Relaxed structures: Ga4AlInN6

A uniaxial stress strained Ga4AlInN6 along [001]. Positive strain is tensile. Indices refer to the conventional cell of the ordered crystal (Cmmm). On the tetragonal axes of the simpler crystal in which Al and In aren't told apart, [001] is of the type <110>. The atoms and the rest of the lattice relaxed, so that the only stress is the imposed one.

Ga4AlInN6 (Cmmm), relaxed in HSE06 (our DFT code):
{"group": "Cmmm", "cell": {"a": 4.294, "b": 12.723, "c": 4.286}, "sites": [["Al", "2a", 0, 0, 0], ["Ga", "4i", 0, 0.3301, 0], ["Ga", "4j", 0, 0.1672, 0.5], ["In", "2c", 0, 0.5, 0.5], ["N", "2b", 0, 0.5, 0], ["N", "2d", 0, 0, 0.5], ["N", "4i", 0, 0.1616, 0], ["N", "4j", 0, 0.3242, 0.5]]}

Ga4AlInN6 (Cmmm), relaxed in PBEsol (our DFT code):
{"group": "Cmmm", "cell": {"a": 4.304, "b": 12.764, "c": 4.296}, "sites": [["Al", "2a", 0, 0, 0], ["Ga", "4i", 0, 0.3298, 0], ["Ga", "4j", 0, 0.1671, 0.5], ["In", "2c", 0, 0.5, 0.5], ["N", "2b", 0, 0.5, 0], ["N", "2d", 0, 0, 0.5], ["N", "4i", 0, 0.1616, 0], ["N", "4j", 0, 0.324, 0.5]]}

Ga4AlInN6 (Cmmm), relaxed in r2SCAN (our DFT code):
{"group": "Cmmm", "cell": {"a": 4.306, "b": 12.748, "c": 4.297}, "sites": [["Al", "2a", 0, 0, 0], ["Ga", "4i", 0, 0.3299, 0], ["Ga", "4j", 0, 0.1673, 0.5], ["In", "2c", 0, 0.5, 0.5], ["N", "2b", 0, 0.5, 0], ["N", "2d", 0, 0, 0.5], ["N", "4i", 0, 0.1616, 0], ["N", "4j", 0, 0.324, 0.5]]}

Ga4AlInN6 (Cmmm), relaxed in HISS (our DFT code):
{"group": "Cmmm", "cell": {"a": 4.266, "b": 12.63, "c": 4.257}, "sites": [["Al", "2a", 0, 0, 0], ["Ga", "4i", 0, 0.3301, 0], ["Ga", "4j", 0, 0.1673, 0.5], ["In", "2c", 0, 0.5, 0.5], ["N", "2b", 0, 0.5, 0], ["N", "2d", 0, 0, 0.5], ["N", "4i", 0, 0.162, 0], ["N", "4j", 0, 0.3243, 0.5]]}

Ga4AlInN6 (Cmmm), relaxed in rev-vdW-DF2 (CP2K):
{"group": "Cmmm", "cell": {"a": 4.361, "b": 12.937, "c": 4.355}, "sites": [["Al", "2a", 0, 0, 0], ["Ga", "4i", 0, 0.3297, 0], ["Ga", "4j", 0, 0.1672, 0.5], ["In", "2c", 0, 0.5, 0.5], ["N", "2b", 0, 0.5, 0], ["N", "2d", 0, 0, 0.5], ["N", "4i", 0, 0.1602, 0], ["N", "4j", 0, 0.3237, 0.5]]}

Ga4AlInN6 (Cmmm), -1.6% uniaxial strain along [001], relaxed in HSE06 (our DFT code):
{"group": "Cmmm", "cell": {"a": 4.318, "b": 12.789, "c": 4.217}, "sites": [["Al", "2a", 0, 0, 0], ["Ga", "4i", 0, 0.3301, 0], ["Ga", "4j", 0, 0.1672, 0.5], ["In", "2c", 0, 0.5, 0.5], ["N", "2b", 0, 0.5, 0], ["N", "2d", 0, 0, 0.5], ["N", "4i", 0, 0.1614, 0], ["N", "4j", 0, 0.3241, 0.5]]}

Ga4AlInN6 (Cmmm), -1.6% uniaxial strain along [001], relaxed in PBEsol (our DFT code):
{"group": "Cmmm", "cell": {"a": 4.327, "b": 12.828, "c": 4.228}, "sites": [["Al", "2a", 0, 0, 0], ["Ga", "4i", 0, 0.3297, 0], ["Ga", "4j", 0, 0.1671, 0.5], ["In", "2c", 0, 0.5, 0.5], ["N", "2b", 0, 0.5, 0], ["N", "2d", 0, 0, 0.5], ["N", "4i", 0, 0.1614, 0], ["N", "4j", 0, 0.3239, 0.5]]}

Ga4AlInN6 (Cmmm), -1.6% uniaxial strain along [001], relaxed in r2SCAN (our DFT code):
{"group": "Cmmm", "cell": {"a": 4.33, "b": 12.814, "c": 4.228}, "sites": [["Al", "2a", 0, 0, 0], ["Ga", "4i", 0, 0.3299, 0], ["Ga", "4j", 0, 0.1673, 0.5], ["In", "2c", 0, 0.5, 0.5], ["N", "2b", 0, 0.5, 0], ["N", "2d", 0, 0, 0.5], ["N", "4i", 0, 0.1614, 0], ["N", "4j", 0, 0.324, 0.5]]}

Ga4AlInN6 (Cmmm), -1.6% uniaxial strain along [001], relaxed in HISS (our DFT code):
{"group": "Cmmm", "cell": {"a": 4.29, "b": 12.697, "c": 4.189}, "sites": [["Al", "2a", 0, 0, 0], ["Ga", "4i", 0, 0.3301, 0], ["Ga", "4j", 0, 0.1673, 0.5], ["In", "2c", 0, 0.5, 0.5], ["N", "2b", 0, 0.5, 0], ["N", "2d", 0, 0, 0.5], ["N", "4i", 0, 0.1618, 0], ["N", "4j", 0, 0.3242, 0.5]]}

Ga4AlInN6 (Cmmm), -1.6% uniaxial strain along [001], relaxed in rev-vdW-DF2 (CP2K):
{"group": "Cmmm", "cell": {"a": 4.384, "b": 13.009, "c": 4.285}, "sites": [["Al", "2a", 0, 0, 0], ["Ga", "4i", 0, 0.3298, 0], ["Ga", "4j", 0, 0.1673, 0.5], ["In", "2c", 0, 0.5, 0.5], ["N", "2b", 0, 0.5, 0], ["N", "2d", 0, 0, 0.5], ["N", "4i", 0, 0.16, 0], ["N", "4j", 0, 0.3237, 0.5]]}

Ga4AlInN6 (Cmmm), -0.8% uniaxial strain along [001], relaxed in HSE06 (our DFT code):
{"group": "Cmmm", "cell": {"a": 4.305, "b": 12.755, "c": 4.251}, "sites": [["Al", "2a", 0, 0, 0], ["Ga", "4i", 0, 0.3301, 0], ["Ga", "4j", 0, 0.1672, 0.5], ["In", "2c", 0, 0.5, 0.5], ["N", "2b", 0, 0.5, 0], ["N", "2d", 0, 0, 0.5], ["N", "4i", 0, 0.1615, 0], ["N", "4j", 0, 0.3241, 0.5]]}

Ga4AlInN6 (Cmmm), -0.8% uniaxial strain along [001], relaxed in PBEsol (our DFT code):
{"group": "Cmmm", "cell": {"a": 4.315, "b": 12.795, "c": 4.262}, "sites": [["Al", "2a", 0, 0, 0], ["Ga", "4i", 0, 0.3297, 0], ["Ga", "4j", 0, 0.1671, 0.5], ["In", "2c", 0, 0.5, 0.5], ["N", "2b", 0, 0.5, 0], ["N", "2d", 0, 0, 0.5], ["N", "4i", 0, 0.1615, 0], ["N", "4j", 0, 0.324, 0.5]]}

Ga4AlInN6 (Cmmm), -0.8% uniaxial strain along [001], relaxed in r2SCAN (our DFT code):
{"group": "Cmmm", "cell": {"a": 4.317, "b": 12.78, "c": 4.262}, "sites": [["Al", "2a", 0, 0, 0], ["Ga", "4i", 0, 0.3299, 0], ["Ga", "4j", 0, 0.1673, 0.5], ["In", "2c", 0, 0.5, 0.5], ["N", "2b", 0, 0.5, 0], ["N", "2d", 0, 0, 0.5], ["N", "4i", 0, 0.1615, 0], ["N", "4j", 0, 0.324, 0.5]]}

Ga4AlInN6 (Cmmm), -0.8% uniaxial strain along [001], relaxed in HISS (our DFT code):
{"group": "Cmmm", "cell": {"a": 4.277, "b": 12.663, "c": 4.223}, "sites": [["Al", "2a", 0, 0, 0], ["Ga", "4i", 0, 0.3301, 0], ["Ga", "4j", 0, 0.1673, 0.5], ["In", "2c", 0, 0.5, 0.5], ["N", "2b", 0, 0.5, 0], ["N", "2d", 0, 0, 0.5], ["N", "4i", 0, 0.1619, 0], ["N", "4j", 0, 0.3242, 0.5]]}

Ga4AlInN6 (Cmmm), -0.8% uniaxial strain along [001], relaxed in rev-vdW-DF2 (CP2K):
{"group": "Cmmm", "cell": {"a": 4.372, "b": 12.974, "c": 4.32}, "sites": [["Al", "2a", 0, 0, 0], ["Ga", "4i", 0, 0.3297, 0], ["Ga", "4j", 0, 0.1672, 0.5], ["In", "2c", 0, 0.5, 0.5], ["N", "2b", 0, 0.5, 0], ["N", "2d", 0, 0, 0.5], ["N", "4i", 0, 0.1601, 0], ["N", "4j", 0, 0.3237, 0.5]]}

Ga4AlInN6 (Cmmm), +0.8% uniaxial strain along [001], relaxed in HSE06 (our DFT code):
{"group": "Cmmm", "cell": {"a": 4.283, "b": 12.692, "c": 4.32}, "sites": [["Al", "2a", 0, 0, 0], ["Ga", "4i", 0, 0.3301, 0], ["Ga", "4j", 0, 0.1672, 0.5], ["In", "2c", 0, 0.5, 0.5], ["N", "2b", 0, 0.5, 0], ["N", "2d", 0, 0, 0.5], ["N", "4i", 0, 0.1616, 0], ["N", "4j", 0, 0.3242, 0.5]]}

Ga4AlInN6 (Cmmm), +0.8% uniaxial strain along [001], relaxed in PBEsol (our DFT code):
{"group": "Cmmm", "cell": {"a": 4.293, "b": 12.734, "c": 4.331}, "sites": [["Al", "2a", 0, 0, 0], ["Ga", "4i", 0, 0.3298, 0], ["Ga", "4j", 0, 0.1671, 0.5], ["In", "2c", 0, 0.5, 0.5], ["N", "2b", 0, 0.5, 0], ["N", "2d", 0, 0, 0.5], ["N", "4i", 0, 0.1616, 0], ["N", "4j", 0, 0.324, 0.5]]}

Ga4AlInN6 (Cmmm), +0.8% uniaxial strain along [001], relaxed in r2SCAN (our DFT code):
{"group": "Cmmm", "cell": {"a": 4.294, "b": 12.717, "c": 4.331}, "sites": [["Al", "2a", 0, 0, 0], ["Ga", "4i", 0, 0.3299, 0], ["Ga", "4j", 0, 0.1673, 0.5], ["In", "2c", 0, 0.5, 0.5], ["N", "2b", 0, 0.5, 0], ["N", "2d", 0, 0, 0.5], ["N", "4i", 0, 0.1616, 0], ["N", "4j", 0, 0.3241, 0.5]]}

Ga4AlInN6 (Cmmm), +0.8% uniaxial strain along [001], relaxed in HISS (our DFT code):
{"group": "Cmmm", "cell": {"a": 4.254, "b": 12.599, "c": 4.291}, "sites": [["Al", "2a", 0, 0, 0], ["Ga", "4i", 0, 0.3301, 0], ["Ga", "4j", 0, 0.1673, 0.5], ["In", "2c", 0, 0.5, 0.5], ["N", "2b", 0, 0.5, 0], ["N", "2d", 0, 0, 0.5], ["N", "4i", 0, 0.162, 0], ["N", "4j", 0, 0.3243, 0.5]]}

Ga4AlInN6 (Cmmm), +0.8% uniaxial strain along [001], relaxed in rev-vdW-DF2 (CP2K):
{"group": "Cmmm", "cell": {"a": 4.35, "b": 12.906, "c": 4.389}, "sites": [["Al", "2a", 0, 0, 0], ["Ga", "4i", 0, 0.3297, 0], ["Ga", "4j", 0, 0.1672, 0.5], ["In", "2c", 0, 0.5, 0.5], ["N", "2b", 0, 0.5, 0], ["N", "2d", 0, 0, 0.5], ["N", "4i", 0, 0.1603, 0], ["N", "4j", 0, 0.3238, 0.5]]}

Ga4AlInN6 (Cmmm), +1.6% uniaxial strain along [001], relaxed in HSE06 (our DFT code):
{"group": "Cmmm", "cell": {"a": 4.272, "b": 12.663, "c": 4.354}, "sites": [["Al", "2a", 0, 0, 0], ["Ga", "4i", 0, 0.3302, 0], ["Ga", "4j", 0, 0.1672, 0.5], ["In", "2c", 0, 0.5, 0.5], ["N", "2b", 0, 0.5, 0], ["N", "2d", 0, 0, 0.5], ["N", "4i", 0, 0.1617, 0], ["N", "4j", 0, 0.3242, 0.5]]}

Ga4AlInN6 (Cmmm), +1.6% uniaxial strain along [001], relaxed in PBEsol (our DFT code):
{"group": "Cmmm", "cell": {"a": 4.282, "b": 12.706, "c": 4.365}, "sites": [["Al", "2a", 0, 0, 0], ["Ga", "4i", 0, 0.3298, 0], ["Ga", "4j", 0, 0.1671, 0.5], ["In", "2c", 0, 0.5, 0.5], ["N", "2b", 0, 0.5, 0], ["N", "2d", 0, 0, 0.5], ["N", "4i", 0, 0.1617, 0], ["N", "4j", 0, 0.3241, 0.5]]}

Ga4AlInN6 (Cmmm), +1.6% uniaxial strain along [001], relaxed in r2SCAN (our DFT code):
{"group": "Cmmm", "cell": {"a": 4.284, "b": 12.688, "c": 4.366}, "sites": [["Al", "2a", 0, 0, 0], ["Ga", "4i", 0, 0.33, 0], ["Ga", "4j", 0, 0.1673, 0.5], ["In", "2c", 0, 0.5, 0.5], ["N", "2b", 0, 0.5, 0], ["N", "2d", 0, 0, 0.5], ["N", "4i", 0, 0.1617, 0], ["N", "4j", 0, 0.3241, 0.5]]}

Ga4AlInN6 (Cmmm), +1.6% uniaxial strain along [001], relaxed in HISS (our DFT code):
{"group": "Cmmm", "cell": {"a": 4.244, "b": 12.569, "c": 4.325}, "sites": [["Al", "2a", 0, 0, 0], ["Ga", "4i", 0, 0.3302, 0], ["Ga", "4j", 0, 0.1673, 0.5], ["In", "2c", 0, 0.5, 0.5], ["N", "2b", 0, 0.5, 0], ["N", "2d", 0, 0, 0.5], ["N", "4i", 0, 0.1621, 0], ["N", "4j", 0, 0.3243, 0.5]]}

Ga4AlInN6 (Cmmm), +1.6% uniaxial strain along [001], relaxed in rev-vdW-DF2 (CP2K):
{"group": "Cmmm", "cell": {"a": 4.34, "b": 12.877, "c": 4.424}, "sites": [["Al", "2a", 0, 0, 0], ["Ga", "4i", 0, 0.3298, 0], ["Ga", "4j", 0, 0.1671, 0.5], ["In", "2c", 0, 0.5, 0.5], ["N", "2b", 0, 0.5, 0], ["N", "2d", 0, 0, 0.5], ["N", "4i", 0, 0.1603, 0], ["N", "4j", 0, 0.3238, 0.5]]}

Ga4AlInN6 (Cmmm), +1.6% uniaxial strain along [001], other dimensions held, relaxed in HSE06 (our DFT code):
{"group": "Cmmm", "cell": {"a": 4.294, "b": 12.723, "c": 4.354}, "sites": [["Al", "2a", 0, 0, 0], ["Ga", "4i", 0, 0.3301, 0], ["Ga", "4j", 0, 0.1673, 0.5], ["In", "2c", 0, 0.5, 0.5], ["N", "2b", 0, 0.5, 0], ["N", "2d", 0, 0, 0.5], ["N", "4i", 0, 0.1617, 0], ["N", "4j", 0, 0.3242, 0.5]]}

Ga4AlInN6 (Cmmm), +1.6% uniaxial strain along [001], other dimensions held, relaxed in PBEsol (our DFT code):
{"group": "Cmmm", "cell": {"a": 4.304, "b": 12.763, "c": 4.365}, "sites": [["Al", "2a", 0, 0, 0], ["Ga", "4i", 0, 0.3298, 0], ["Ga", "4j", 0, 0.1672, 0.5], ["In", "2c", 0, 0.5, 0.5], ["N", "2b", 0, 0.5, 0], ["N", "2d", 0, 0, 0.5], ["N", "4i", 0, 0.1617, 0], ["N", "4j", 0, 0.324, 0.5]]}

Ga4AlInN6 (Cmmm), +1.6% uniaxial strain along [001], other dimensions held, relaxed in r2SCAN (our DFT code):
{"group": "Cmmm", "cell": {"a": 4.306, "b": 12.748, "c": 4.366}, "sites": [["Al", "2a", 0, 0, 0], ["Ga", "4i", 0, 0.3299, 0], ["Ga", "4j", 0, 0.1674, 0.5], ["In", "2c", 0, 0.5, 0.5], ["N", "2b", 0, 0.5, 0], ["N", "2d", 0, 0, 0.5], ["N", "4i", 0, 0.1617, 0], ["N", "4j", 0, 0.3241, 0.5]]}

Ga4AlInN6 (Cmmm), +1.6% uniaxial strain along [001], other dimensions held, relaxed in HISS (our DFT code):
{"group": "Cmmm", "cell": {"a": 4.266, "b": 12.63, "c": 4.325}, "sites": [["Al", "2a", 0, 0, 0], ["Ga", "4i", 0, 0.3301, 0], ["Ga", "4j", 0, 0.1674, 0.5], ["In", "2c", 0, 0.5, 0.5], ["N", "2b", 0, 0.5, 0], ["N", "2d", 0, 0, 0.5], ["N", "4i", 0, 0.1621, 0], ["N", "4j", 0, 0.3243, 0.5]]}

Ga4AlInN6 (Cmmm), +1.6% uniaxial strain along [001], other dimensions held, relaxed in rev-vdW-DF2 (CP2K):
{"group": "Cmmm", "cell": {"a": 4.361, "b": 12.937, "c": 4.424}, "sites": [["Al", "2a", 0, 0, 0], ["Ga", "4i", 0, 0.3298, 0], ["Ga", "4j", 0, 0.1673, 0.5], ["In", "2c", 0, 0.5, 0.5], ["N", "2b", 0, 0.5, 0], ["N", "2d", 0, 0, 0.5], ["N", "4i", 0, 0.1602, 0], ["N", "4j", 0, 0.3238, 0.5]]}
